Relaxed structures: GaAlAsSb

In GaAlAsSb, every Sb atom was replaced by N or Bi. Each began in the structure of GaAlAsSb, and the atoms and the lattice relaxed within its symmetry.

GaAlAsN (Pmc21), relaxed in r2SCAN:
{"group": "Pmc2_1", "cell": {"a": 3.535, "b": 6.192, "c": 5.82}, "sites": [["Al", "2a", 0, 0.2797, 0.0436], ["As", "2a", 0, 0.3311, 0.6284], ["Ga", "2b", 0.5, 0.1312, 0.4614], ["N", "2b", 0.5, 0.1556, 0.1186]]}

GaAlAsN (Pmc21), relaxed in PBEsol:
{"group": "Pmc2_1", "cell": {"a": 3.539, "b": 6.188, "c": 5.803}, "sites": [["Al", "2a", 0, 0.2774, 0.0453], ["As", "2a", 0, 0.3322, 0.628], ["Ga", "2b", 0.5, 0.1311, 0.4607], ["N", "2b", 0.5, 0.1547, 0.1181]]}

GaAlAsBi (Pmc21), relaxed in PBEsol:
{"group": "Pmc2_1", "cell": {"a": 4.231, "b": 7.329, "c": 6.965}, "sites": [["Al", "2a", 0, 0.3536, 0.9811], ["As", "2a", 0, 0.34, 0.6257], ["Bi", "2b", 0.5, 0.1699, 0.1273], ["Ga", "2b", 0.5, 0.1864, 0.5179]]}

GaAlAsBi (Pmc21), held on the lattice of GaAlAsSb, relaxed in r2SCAN:
{"group": "Pmc2_1", "cell": {"a": 4.176, "b": 7.215, "c": 6.873}, "sites": [["Al", "2a", 0, 0.3522, 0.9811], ["As", "2a", 0, 0.3404, 0.6258], ["Bi", "2b", 0.5, 0.1694, 0.1275], ["Ga", "2b", 0.5, 0.187, 0.5176]]}

GaAlAsBi (Pmc21), held on the lattice of GaAlAsSb, relaxed in PBEsol:
{"group": "Pmc2_1", "cell": {"a": 4.167, "b": 7.195, "c": 6.854}, "sites": [["Al", "2a", 0, 0.353, 0.9805], ["As", "2a", 0, 0.3393, 0.6251], ["Bi", "2b", 0.5, 0.17, 0.128], ["Ga", "2b", 0.5, 0.1864, 0.5184]]}
